Magnetic moments of Co2SeO4F2 (C2/c)

The starting structure is that of Pb2SO4F2 (C2/c), with Pb replaced by Co, and S replaced by Se.

VASP relaxed the atoms and the lattice in PBE+U, with PBE PAW potentials (O, F, Co, Se), a 520 eV cutoff, Gaussian smearing of 0.05 eV, U = 3.32 eV on Co d and 5×5×3 k-points along the computed cell's own vectors. r2SCAN was run once at that geometry, with no U, from the same starting spins. The spins are collinear and spin–orbit coupling is left out, so no moment has an orbital part. An atom's moment is the part within a sphere round it, so the atoms' moments needn't add up to the cell's. In a test, such moments on V to Ni lay typically 0.2 to 0.4 μB from measured ordered moments. In a test, a search of spin orders like the one below ended with antiparallel spins for three in four known antiferromagnets, and with parallel ones for seven in eight ferromagnets.

Computing times, on virtual CPUs of a shared server
Method | k-points | Work | Runs | Total CPU time
PBE+U (VASP) | 5×5×3 | 1 cell of 18 atoms, relaxed | 22 | 34 h
r2SCAN (VASP) | 5×5×3 | 1 cell of 18 atoms, fixed geometry | 1 | 3.6 h
A total includes any relaxation, mostly from another method's geometry, and further runs for band edges, spin states, other properties or references, whose cells and meshes can differ.

The atoms moved far, or the cell changed much in shape, as it relaxed. So its bonds may not be those of the starting structure. The PBE+U formation energy is against the pure elements, each relaxed by the same method but with no U on Co. It includes the fitted corrections of Wang et al. (2021) that the Materials Project uses: −0.687 eV for each O, −0.462 eV for each F and −1.638 eV for each Co. In a test on known compounds, such values lay typically 0.05 eV per atom from measured enthalpies, and over 0.18 in one case of ten. It doesn't show whether the crystal is stable against other compounds.

The crystal is monoclinic (C2/c). Its 18-atom cell in POSCAR format:
Co2SeO4F2
1.0
7.585 -2.6859 -1.2701
7.585 2.6859 -1.2701
-4.2335 0 8.1677
O F Co Se
8 4 4 2
Direct
0.9957 0.2227 0.8947
0.2767 0.7823 0.6371
0.2177 0.7233 0.8629
0.7773 0.0043 0.6053
0.0043 0.7773 0.1053
0.2227 0.9957 0.3947
0.7823 0.2767 0.1371
0.7233 0.2177 0.3629
0.355 0.2154 0.8316
0.7846 0.645 0.6684
0.645 0.7846 0.1684
0.2154 0.355 0.3316
0.9181 0.395 0.1334
0.0819 0.605 0.8666
0.605 0.0819 0.3666
0.395 0.9181 0.6334
0.935 0.065 0.25
0.065 0.935 0.75

Spin moments in μB, in the same order of atoms:
PBE+U: 0.02 0.03 −0.03 −0.02 −0.02 0.02 0.03 −0.03 0.00 0.00 0.00 0.00 2.73 −2.73 −2.73 2.73 0.00 0.00
r2SCAN: 0.03 0.04 −0.04 −0.03 −0.03 0.03 0.04 −0.04 0.00 0.00 0.00 0.00 2.69 −2.69 −2.69 2.69 0.00 0.00

Property | Method and value
Net spin moment of the 18-atom cell | PBE+U gives 0.00 μB, r2SCAN gives 0.00 μB
Formation energy | PBE+U gives −1.558 eV/atom
Volume | PBE+U gives 16.88 Å³ per atom

In PBE+U the state given has antiparallel spins that cancel, and a gap at the computed k-points. Its spins started with sizes of 4 μB on Co. The crystal was first relaxed from a start with parallel spins, and two other patterns of signs were then tried at that geometry. The lower lay 14 meV per atom of Co below the first state, so it was relaxed in its turn and is the one given. The first had parallel spins, with a net moment of 12.00 μB for this cell. An order that wasn't tried may lie lower. The relaxation kept the symmetry of the atoms and their starting spins. Any distortions of under 0.02 Å were then averaged out.